Relaxed structures: MgZn3S2Se2

In MgZn3S2Se2, every Mg atom was replaced by Cd or Hg. Each began in the structure of MgZn3S2Se2, and the atoms and the lattice relaxed within its symmetry.

CdZn3S2Se2 (P3m1), held on the lattice of MgZn3S2Se2, relaxed in PBE:
{"group": "P3m1", "cell": {"a": 3.989, "c": 13.117}, "sites": [["Cd", "1a", 0, 0, 0.5147], ["S", "1a", 0, 0, 0.7067], ["S", "1c", "2/3", "1/3", 0.938], ["Se", "1a", 0, 0, 0.1766], ["Se", "1b", "1/3", "2/3", 0.4256], ["Zn", "1a", 0, 0, 0.9895], ["Zn", "1b", "1/3", "2/3", 0.2395], ["Zn", "1c", "2/3", "1/3", 0.7595]]}
